Monoclinic InTaN2O from first principles

InTaN2O was modelled from InNbN2O (Cc; itself made from Si2N2O by substitution) by replacing Nb by Ta.

How was it computed?
We optimised the atoms and lattice with plane-wave PBEsol in VASP, keeping the symmetry. We then ran the hybrid HSE06@PBE (GPAW) and r2SCAN (GPAW) on the result. For comparison we relaxed it with the machine-learned potential PET-OMAD-S.

Computing times, on virtual CPUs of a shared server
Method | k-points | One run
PBEsol (VASP) | 4×4×4 | not given
r2SCAN (GPAW) | 4×4×4 | 8.8 min on 6 CPUs
HSE06@PBE (GPAW) | 3×3×2 | 2.3 min on 4 CPUs
PET-OMAD-S | n/a | under 1 s on 1 CPU
One run is the wall time to compute the 10-atom cell from scratch, at fixed geometry with those k-points, plus any analysis of its bands, orbitals and charges, which differs between methods.

In PBEsol, the valence edge lies off the points of symmetry and was only roughly located, which at times puts the hole mass 10% or more off.

Where are the atoms?
The crystal is monoclinic (Cc). Its primitive cell in POSCAR format:
InTaN2O
1.0
-0.0556 -3.2736 -5.2233
-0.0556 3.2736 -5.2233
5.7649 0 0.0031
N O Ta In
4 2 2 2
Direct
0.1153 0.3309 0.5942
0.9124 0.6351 0.1326
0.3309 0.1153 0.0942
0.6351 0.9124 0.6326
0.8158 0.2 0.2226
0.2 0.8158 0.7226
0.0376 0.322 0.2649
0.322 0.0376 0.7649
0.9629 0.668 0.7784
0.668 0.9629 0.2784

Ta has 3 N at 1.90 to 1.97 and 1 O at 1.84 Å; In has 3 N at 2.09 to 2.15 and 1 O at 2.06 Å.

What does the calculation predict?
Property | Method and value
Band gap (eV) | PBEsol gives 2.65, HSE06@PBE gives 3.94, r2SCAN gives 3.11
Formation energy (eV/atom) | PBEsol gives −1.001
Volume per atom (Å³) | PBEsol gives 19.71, PET-OMAD-S gives 19.71
Bulk modulus (GPa) | PET-OMAD-S gives 63
Harmonic-mean electron mass (m_e) | PBEsol gives 1.045
Harmonic-mean hole mass (m_e) | PBEsol gives 2.75

In PBEsol the gap is indirect; the valence edge is mainly N p and O p; the conduction edge is mainly N s and In s.

What is known of its stability?
At 0 K, PET-OMAD-S finds no imaginary vibration in a supercell of 80 atoms.